Trigonal Sc4Au4Te7Se from first principles

Sc4Au4Te7Se was derived from ScInTe2 (R3m) by replacing 12.5% of the Te by Se in an ordered pattern, then replacing In by Au.

We optimised the atoms and lattice with plane-wave PBEsol in VASP, keeping the symmetry. We then ran the hybrid HSE06 (VASP), r2SCAN (GPAW) and MN15-L (VASP) on the result.

Computing times, on virtual CPUs of a shared Intel Xeon server
Method | k-points | One run
PBEsol (VASP) | 4×4×4 | not given
r2SCAN (GPAW) | 4×4×4 | 55 min on 8 CPUs
MN15-L (VASP) | 4×4×4 | not given
r2SCANh (VASP) | 2×2×2 | not given
HSE06 (VASP) | 2×2×2 | not given
One run is the wall time to compute the 16-atom cell from scratch, at fixed geometry with those k-points, plus any analysis of its bands, orbitals and charges, which differs between methods.

A machine-learned potential finds that this structure, once disturbed, distorts and gains at least 76 meV per atom. Spin-orbit coupling is left out of the properties listed below, though the crystal holds Te. MN15-L is a nonseparable meta-GGA of the Minnesota family, fitted mostly to molecules. MN15-L typically makes a semiconductor's gap 0.5 eV too narrow.

The crystal is trigonal, R3m (No. 160, hexagonal axes), with a = 8.293 Å, c = 21.140 Å. Its sites are Sc 3a (0, 0, 0.9925), 9b (0.1727, 0.3454, 0.3255); Au 9b (0.1817, 0.3633, 0.1783), 3a (0, 0, 0.8601); Se 3a (0, 0, 0.6035); Te 9b (0.3152, 0.1576, 0.2414), 9b (0.3278, 0.1639, 0.0670), 3a (0, 0, 0.4324).

Property | Method and value
Band gap (eV) | PBEsol gives 0.05, HSE06 gives 0.68, r2SCAN gives 0.29, MN15-L gives 0.32
Formation energy (eV/atom) | PBEsol gives −0.593
Volume per atom (Å³) | PBEsol gives 26.23
Harmonic-mean electron mass (m_e) | MN15-L gives 0.355
Harmonic-mean hole mass (m_e) | MN15-L gives 0.24

The machine-learned potential PET-OMAD-S has no result, as it relaxes the crystal to another structure.